Relaxed structures: VPd5As

In VPd5As, one Pd atom in 20 (11-fold site) was replaced by Zn or Ag. All runs used one cell of 28 atoms, in which the atoms and the lattice relaxed.

Zn substituting for Pd (11-fold site) in VPd5As (P4/mmm), 1 in 20, spin-polarized, relaxed in r2SCAN:
28
Lattice="0 7.8976 0 -7.8814 0 0 3.9407 3.9488 7.0025" pbc="T T T"
V -3.941 0.015 0.023
Pd -5.933 1.974 0.003
Pd -1.948 1.974 0.003
V -3.941 3.934 0.023
Pd -5.89 5.923 0.027
Pd -1.991 5.923 0.027
Zn 0 1.974 1.728
Pd -3.941 1.974 1.952
Pd -5.971 3.913 1.973
Pd -1.91 3.913 1.973
Pd -3.941 5.923 1.987
Pd 0 5.923 1.957
Pd -5.971 7.934 1.973
Pd -1.91 7.934 1.973
As -1.965 5.923 3.507
As 1.965 5.923 3.507
As -1.971 9.872 3.534
As 1.971 9.872 3.534
Pd -3.941 5.923 5.04
Pd -3.941 9.872 5.015
Pd -1.955 3.951 5.055
Pd 1.955 3.951 5.055
Pd 0 5.923 5.059
Pd -1.955 7.895 5.055
Pd 1.955 7.895 5.055
Pd 0 9.872 5.099
V -3.941 7.984 6.946
V -3.941 11.761 6.946

Zn substituting for Pd (11-fold site) in VPd5As (P4/mmm), 1 in 20, spin-polarized, relaxed in PBEsol:
28
Lattice="0 7.8067 0 -7.7845 0 0 3.8922 3.9034 6.9794" pbc="T T T"
V -3.892 0.026 0.024
Pd -5.862 1.952 0.003
Pd -1.922 1.952 0.003
V -3.892 3.878 0.024
Pd -5.836 5.855 0.025
Pd -1.949 5.855 0.025
Zn 0 1.952 1.713
Pd -3.892 1.952 1.937
Pd -5.893 3.873 1.938
Pd -1.891 3.873 1.938
Pd -3.892 5.855 1.942
Pd 0 5.855 1.928
Pd -5.893 7.838 1.938
Pd -1.891 7.838 1.938
As -1.942 5.855 3.489
As 1.942 5.855 3.489
As -1.926 9.758 3.521
As 1.926 9.758 3.521
Pd -3.892 5.855 5.039
Pd -3.892 9.758 5.023
Pd -1.936 3.904 5.064
Pd 1.936 3.904 5.064
Pd 0 5.855 5.065
Pd -1.936 7.806 5.064
Pd 1.936 7.806 5.064
Pd 0 9.758 5.137
V -3.892 7.895 6.919
V -3.892 11.622 6.919

Zn substituting for Pd (11-fold site) in VPd5As (P4/mmm), 1 in 20, spin-polarized, relaxed in HSE06:
28
Lattice="0 7.9046 0 -7.9066 0 0 3.9533 3.9523 6.9976" pbc="T T T"
V -3.953 0.01 0.017
Pd -5.929 1.976 -0.001
Pd -1.977 1.976 -0.001
V -3.953 3.942 0.017
Pd -5.875 5.928 0.03
Pd -2.032 5.928 0.03
Zn 0 1.976 1.755
Pd -3.953 1.976 1.972
Pd -5.979 3.913 2.006
Pd -1.928 3.913 2.006
Pd -3.953 5.928 2.01
Pd 0 5.928 1.996
Pd -5.979 7.944 2.006
Pd -1.928 7.944 2.006
As -1.97 5.928 3.507
As 1.97 5.928 3.507
As -5.897 9.881 3.544
As -2.01 9.881 3.544
Pd -1.945 3.958 5.021
Pd 1.945 3.958 5.021
Pd -3.953 5.928 4.998
Pd 0 5.928 5.034
Pd -1.945 7.899 5.021
Pd 1.945 7.899 5.021
Pd -3.953 9.881 4.997
Pd 0 9.881 5.028
V -3.953 7.984 6.939
V -3.953 11.777 6.939

Ag substituting for Pd (11-fold site) in VPd5As (P4/mmm), 1 in 20, spin-polarized, relaxed in r2SCAN:
28
Lattice="0 7.8897 0 -7.9501 0 0 3.9751 3.9448 6.9827" pbc="T T T"
V -3.975 0.006 0
V -3.975 3.938 0
Pd -5.936 5.917 0.012
Pd -2.014 5.917 0.012
Pd -3.975 1.972 1.931
Ag 0 1.972 1.913
Pd 0 5.917 1.94
Pd -5.958 3.937 1.957
Pd -1.993 3.937 1.957
Pd -3.975 5.917 1.964
Pd -5.958 7.898 1.957
Pd -1.993 7.898 1.957
As -1.985 5.917 3.492
As 1.985 5.917 3.492
As -5.903 9.862 3.531
As -2.047 9.862 3.531
Pd -1.98 3.948 5.037
Pd 1.98 3.948 5.037
Pd -3.975 5.917 5.039
Pd 0 5.917 5.019
Pd -1.98 7.887 5.037
Pd 1.98 7.887 5.037
Pd 0 9.862 5.028
Pd -3.975 9.862 5.051
V -3.975 7.943 6.945
V -3.975 11.781 6.945
Pd -1.978 5.917 6.969
Pd 1.978 5.917 6.969

Ag substituting for Pd (11-fold site) in VPd5As (P4/mmm), 1 in 20, spin-polarized, relaxed in PBEsol:
28
Lattice="0 7.8039 0 -7.8666 0 0 3.9333 3.902 6.9409" pbc="T T T"
V -3.933 0.002 0
V -3.933 3.9 0
Pd -5.878 5.853 0.008
Pd -1.989 5.853 0.008
Pd -3.933 1.951 1.887
Ag 0 1.951 1.913
Pd -5.895 3.897 1.922
Pd -1.971 3.897 1.922
Pd -3.933 5.853 1.928
Pd 0 5.853 1.905
Pd -5.895 7.809 1.922
Pd -1.971 7.809 1.922
As -1.962 5.853 3.468
As 1.962 5.853 3.468
As -5.836 9.755 3.505
As -2.031 9.755 3.505
Pd -1.963 3.904 5.027
Pd 1.963 3.904 5.027
Pd -3.933 5.853 5.014
Pd 0 5.853 5.021
Pd -1.963 7.802 5.027
Pd 1.963 7.802 5.027
Pd 0 9.755 5.016
Pd -3.933 9.755 5.062
Pd -1.976 5.853 6.932
Pd 1.976 5.853 6.932
V -3.933 7.85 6.904
V -3.933 11.66 6.904

Ag substituting for Pd (11-fold site) in VPd5As (P4/mmm), 1 in 20, spin-polarized, relaxed in HSE06:
28
Lattice="0 7.8985 0 -7.9744 0 0 3.9872 3.9493 6.9719" pbc="T T T"
Pd -5.923 5.924 0.013
Pd -2.051 5.924 0.013
Ag 0 1.975 1.93
Pd -3.987 1.975 1.959
Pd -5.963 3.939 1.99
Pd -2.011 3.939 1.99
Pd -3.987 5.924 1.993
Pd 0 5.924 1.978
Pd -5.963 7.909 1.99
Pd -2.011 7.909 1.99
As -1.99 5.924 3.487
As 1.99 5.924 3.487
As -5.913 9.873 3.531
As -2.061 9.873 3.531
Pd -1.971 3.954 4.997
Pd 1.971 3.954 4.997
Pd -3.987 5.924 4.988
Pd 0 5.924 4.983
Pd -1.971 7.894 4.997
Pd 1.971 7.894 4.997
Pd -3.987 9.873 5.007
Pd 0 9.873 4.976
V -3.987 7.948 6.937
V -3.987 11.799 6.937
V 0 3.955 6.971
Pd -1.955 5.924 6.956
Pd 1.955 5.924 6.956
V 0 7.893 6.971
